Relaxed structures: InAl2As3

In InAl2As3, every As atom was replaced by P or Sb. Each began in the structure of InAl2As3, and the atoms and the lattice relaxed within its symmetry.

InAl2P3 (P3m1), held on the lattice of InAl2As3, relaxed in PBEsol (GPAW):
{"group": "P3m1", "cell": {"a": 4.11, "c": 10.077}, "sites": [["Al", "1b", "1/3", "2/3", 0.3397], ["Al", "1c", "2/3", "1/3", 0.6613], ["In", "1a", 0, 0, 0.0001], ["P", "1a", 0, 0, 0.2624], ["P", "1b", "1/3", "2/3", 0.5835], ["P", "1c", "2/3", "1/3", 0.9031]]}
